Triclinic CaAg2TiSSe3 from first principles

This crystal was built from SrAg2GeSSe3 (P1) by replacing Sr by Ca, then replacing Ge by Ti.

We optimised the atoms and lattice with plane-wave PBEsol in VASP. We then ran the hybrid HSE06 (VASP) on the result.

Computing times, on virtual CPUs of a shared AMD EPYC server
Method | k-points | One run
PBEsol (VASP) | 8×8×8 | 11 min on 12 CPUs
HSE06 (VASP) | 4×4×4 | 37 min on 16 CPUs
One run is the wall time to compute the 8-atom cell from scratch, at fixed geometry with those k-points, plus any analysis of its bands, orbitals and charges, which differs between methods.

The cell's proportions changed by 24% as it relaxed. The formation energy's elemental references include the S8 molecule.

The crystal is triclinic (P1). Its primitive cell in extended XYZ format, in Å:
8
Lattice="5.903 -0.3435 0.6975 -2.6764 6.1804 -0.2266 -1.4219 -2.5973 5.1705" pbc="T T T"
S 3.016 3.494 1.172
Ti 0.796 3.702 1.079
Se -1.24 -0.283 4.304
Se 2.553 -0.196 1.451
Se 0.154 2.715 3.139
Ca 1.695 -0.897 4.196
Ag 3.168 5.785 0.499
Ag -1.55 1.829 1.481

Method | Band gap (eV) | Formation energy (eV/atom) | Volume per atom (Å³) | Harmonic-mean hole mass (m_e)
PBEsol | 0.45 | −0.867 | 23.91 | 0.42
HSE06 | 1.28 | n/a | n/a | n/a

In PBEsol the gap is indirect; the valence edge is mainly Se p and Ag d; the conduction edge is mainly Ti d. The machine-learned potential MACE-MPA-0 has no result, as it relaxes the crystal to another structure.